Relaxed structures: EuCo2Si2

Biaxial strain was applied to EuCo2Si2 in the (001) plane. Positive strain is tensile. Indices refer to the conventional cell of the ordered crystal (I4/mmm). The atoms and the rest of the lattice relaxed, so that the only stress is the imposed one.

EuCo2Si2 (I4/mmm), -1% biaxial strain in the (001) plane, spin-polarized, relaxed in PBE (VASP):
{"group": "I4/mmm", "cell": {"a": 3.875, "c": 10.133}, "sites": [["Co", "4d", 0, 0.5, 0.25], ["Eu", "2a", 0, 0, 0], ["Si", "4e", 0, 0, 0.3667]]}

EuCo2Si2 (I4/mmm), -2% biaxial strain in the (001) plane, spin-polarized, relaxed in PBE (VASP):
{"group": "I4/mmm", "cell": {"a": 3.836, "c": 10.242}, "sites": [["Co", "4d", 0, 0.5, 0.25], ["Eu", "2a", 0, 0, 0], ["Si", "4e", 0, 0, 0.3666]]}

EuCo2Si2 (I4/mmm), -3% biaxial strain in the (001) plane, spin-polarized, relaxed in PBE (VASP):
{"group": "I4/mmm", "cell": {"a": 3.797, "c": 10.361}, "sites": [["Co", "4d", 0, 0.5, 0.25], ["Eu", "2a", 0, 0, 0], ["Si", "4e", 0, 0, 0.3664]]}

EuCo2Si2 (I4/mmm), -3% biaxial strain in the (001) plane, other dimensions held, spin-polarized, relaxed in PBE (VASP):
{"group": "I4/mmm", "cell": {"a": 3.797, "c": 10.038}, "sites": [["Co", "4d", 0, 0.5, 0.25], ["Eu", "2a", 0, 0, 0], ["Si", "4e", 0, 0, 0.3691]]}
